Relaxed structures: Sn3Si7

Biaxial strain was applied to Sn3Si7 in the (0001) plane. Positive strain is tensile. The atoms and the rest of the lattice relaxed, so that the only stress is the imposed one.

Sn3Si7 (R3m), -1% biaxial strain in the (0001) plane, relaxed in PBEsol:
{"group": "R3m", "cell": {"a": 4.036, "c": 50.274}, "sites": [["Si", "3a", 0, 0, 0.2521], ["Si", "3a", 0, 0, 0.299], ["Si", "3a", 0, 0, 0.4542], ["Si", "3a", 0, 0, 0.5004], ["Si", "3a", 0, 0, 0.6463], ["Si", "3a", 0, 0, 0.6929], ["Si", "3a", 0, 0, 0.9049], ["Sn", "3a", 0, 0, 0.0456], ["Sn", "3a", 0, 0, 0.1013], ["Sn", "3a", 0, 0, 0.8533]]}

Sn3Si7 (R3m), -2% biaxial strain in the (0001) plane, relaxed in PBEsol:
{"group": "R3m", "cell": {"a": 3.995, "c": 50.533}, "sites": [["Si", "3a", 0, 0, 0.0951], ["Si", "3a", 0, 0, 0.3074], ["Si", "3a", 0, 0, 0.3537], ["Si", "3a", 0, 0, 0.4997], ["Si", "3a", 0, 0, 0.5457], ["Si", "3a", 0, 0, 0.7011], ["Si", "3a", 0, 0, 0.7477], ["Sn", "3a", 0, 0, 0.1464], ["Sn", "3a", 0, 0, 0.8989], ["Sn", "3a", 0, 0, 0.9543]]}

Sn3Si7 (R3m), -3% biaxial strain in the (0001) plane, relaxed in PBEsol:
{"group": "R3m", "cell": {"a": 3.954, "c": 50.833}, "sites": [["Si", "3a", 0, 0, 0.0951], ["Si", "3a", 0, 0, 0.3076], ["Si", "3a", 0, 0, 0.3537], ["Si", "3a", 0, 0, 0.4999], ["Si", "3a", 0, 0, 0.5454], ["Si", "3a", 0, 0, 0.7012], ["Si", "3a", 0, 0, 0.7476], ["Sn", "3a", 0, 0, 0.1461], ["Sn", "3a", 0, 0, 0.8992], ["Sn", "3a", 0, 0, 0.9542]]}

Sn3Si7 (R3m), -3% biaxial strain in the (0001) plane, other dimensions held, relaxed in PBEsol:
{"group": "R3m", "cell": {"a": 3.954, "c": 50.033}, "sites": [["Si", "3a", 0, 0, 0.0949], ["Si", "3a", 0, 0, 0.3076], ["Si", "3a", 0, 0, 0.3539], ["Si", "3a", 0, 0, 0.4997], ["Si", "3a", 0, 0, 0.5456], ["Si", "3a", 0, 0, 0.7011], ["Si", "3a", 0, 0, 0.7478], ["Sn", "3a", 0, 0, 0.1461], ["Sn", "3a", 0, 0, 0.8991], ["Sn", "3a", 0, 0, 0.9543]]}
